Relaxed structures: CSi7

Biaxial strain was applied to CSi7 in the (001) plane. Positive strain is tensile. Indices refer to the conventional cell of the ordered crystal (Cm). The atoms and the rest of the lattice relaxed, so that the only stress is the imposed one.

CSi7 (Cm), -1.5% biaxial strain in the (001) plane, relaxed in PBEsol:
{"group": "Cm", "cell": {"a": 11.953, "b": 3.573, "c": 6.401, "beta": 99.54}, "sites": [["C", "2a", 0.1237, 0, 0.3767], ["Si", "2a", 0.0688, 0, 0.6458], ["Si", "2a", 0.0746, 0.5, 0.2298], ["Si", "2a", 0.1252, 0.5, 0.8756], ["Si", "2a", 0.2846, 0, 0.4299], ["Si", "2a", 0.3219, 0.5, 0.9365], ["Si", "2a", 0.3725, 0.5, 0.6094], ["Si", "2a", 0.3787, 0, 0.1463]]}

CSi7 (Cm), -0.75% biaxial strain in the (001) plane, relaxed in PBEsol:
{"group": "Cm", "cell": {"a": 12.044, "b": 3.6, "c": 6.37, "beta": 99.84}, "sites": [["C", "2a", 0.1239, 0, 0.3766], ["Si", "2a", 0.0685, 0, 0.646], ["Si", "2a", 0.0745, 0.5, 0.2293], ["Si", "2a", 0.1257, 0.5, 0.8749], ["Si", "2a", 0.2843, 0, 0.4305], ["Si", "2a", 0.3219, 0.5, 0.9372], ["Si", "2a", 0.3725, 0.5, 0.6088], ["Si", "2a", 0.3788, 0, 0.1466]]}

CSi7 (Cm), +0.75% biaxial strain in the (001) plane, relaxed in PBEsol:
{"group": "Cm", "cell": {"a": 12.226, "b": 3.655, "c": 6.314, "beta": 100.44}, "sites": [["C", "2a", 0.3756, 0.5, 0.6234], ["Si", "2a", 0.121, 0.5, 0.8526], ["Si", "2a", 0.1276, 0, 0.3923], ["Si", "2a", 0.1784, 0, 0.0613], ["Si", "2a", 0.2162, 0.5, 0.5684], ["Si", "2a", 0.3736, 0, 0.1263], ["Si", "2a", 0.4257, 0, 0.7715], ["Si", "2a", 0.4319, 0.5, 0.3541]]}

CSi7 (Cm), +1.5% biaxial strain in the (001) plane, relaxed in PBEsol:
{"group": "Cm", "cell": {"a": 12.317, "b": 3.682, "c": 6.285, "beta": 100.76}, "sites": [["C", "2a", 0.1246, 0, 0.3765], ["Si", "2a", 0.0679, 0, 0.6459], ["Si", "2a", 0.0742, 0.5, 0.2282], ["Si", "2a", 0.1267, 0.5, 0.8732], ["Si", "2a", 0.2835, 0, 0.4321], ["Si", "2a", 0.3214, 0.5, 0.9394], ["Si", "2a", 0.3723, 0.5, 0.607], ["Si", "2a", 0.3792, 0, 0.1476]]}

CSi7 (Cm), +1.5% biaxial strain in the (001) plane, other dimensions held, relaxed in PBEsol:
{"group": "Cm", "cell": {"a": 12.317, "b": 3.682, "c": 6.346, "beta": 100.29}, "sites": [["C", "2a", 0.1249, 0, 0.3774], ["Si", "2a", 0.068, 0, 0.6462], ["Si", "2a", 0.0741, 0.5, 0.2282], ["Si", "2a", 0.1267, 0.5, 0.873], ["Si", "2a", 0.284, 0, 0.4319], ["Si", "2a", 0.3214, 0.5, 0.939], ["Si", "2a", 0.372, 0.5, 0.6076], ["Si", "2a", 0.3789, 0, 0.1467]]}
